Orthorhombic CsRb3TeSe from first principles

This crystal was built from CsRb3S2 (P-4m2) by replacing S by Te, then replacing 50% of the Te by Se in an ordered pattern.

Structure relaxed by HSE06 in our DFT code. Relaxed separately: r2SCAN (our DFT code) and the machine-learned potential SevenNet-0.

Computing times, on virtual CPUs of a shared AMD EPYC server
Method | k-points | One run
HSE06 (our DFT code) | 3×3×3 | 81 s on 4 CPUs
r2SCAN (our DFT code) | 3×3×3 | 93 s on 1 CPU
r2SCAN+D3(BJ)-ATM (our DFT code) | 3×3×3 | 46 s on 1 CPU
B3PW91 (VASP) | 2×2×2 | not given
SevenNet-0 | n/a | under 1 s on 1 CPU
One run is the wall time to compute the 12-atom cell from scratch, at fixed geometry with those k-points, plus any analysis of its bands, orbitals and charges, which differs between methods. Semilocal runs correct the energies, forces and stresses of B3PW91 (VASP) for a coarse k-mesh, and a single run's time leaves them out.

Spin-orbit coupling is left out of the properties listed below, though the crystal holds Te.

data_CsRb3TeSe
_symmetry_space_group_name_H-M 'I212121'
_symmetry_Int_Tables_number 24
_cell_length_a 8.431
_cell_length_b 8.432
_cell_length_c 16.779
_cell_angle_alpha 90
_cell_angle_beta 90
_cell_angle_gamma 90
loop_
_atom_site_label
_atom_site_fract_x
_atom_site_fract_y
_atom_site_fract_z
Se1 0 0.25 0.6213
Te1 0 0.25 0.1216
Rb1 0.2596 0 0.25
Rb2 0.25 0.9867 0
Rb3 0.25 0.5134 0
Cs1 0.7336 0 0.25

Band gap (eV): HSE06 gives 2.53, r2SCAN gives 2.12
Formation energy (eV/atom): HSE06 gives −1.135, r2SCAN gives −1.234, SevenNet-0 gives −1.050
Volume per atom (Å³): HSE06 gives 49.70, r2SCAN gives 49.54, SevenNet-0 gives 50.63
Bulk modulus (GPa): SevenNet-0 gives 12
Harmonic-mean electron mass (m_e): r2SCAN gives 0.329

In HSE06 the gap is indirect. PBEsol+D3(BJ) in the program GPAW disagrees on the volume per atom, giving 44.59 Å³. Local-orbital LDA in the program SIESTA disagrees on the volume per atom, giving 44.75 Å³.

At 0 K, HSE06 finds no imaginary vibration at the zone centre. Its HSE06 energy of mixing from CsRb3Te2 and CsRb3Se2 in the P-4m2 structure is +6 meV/atom.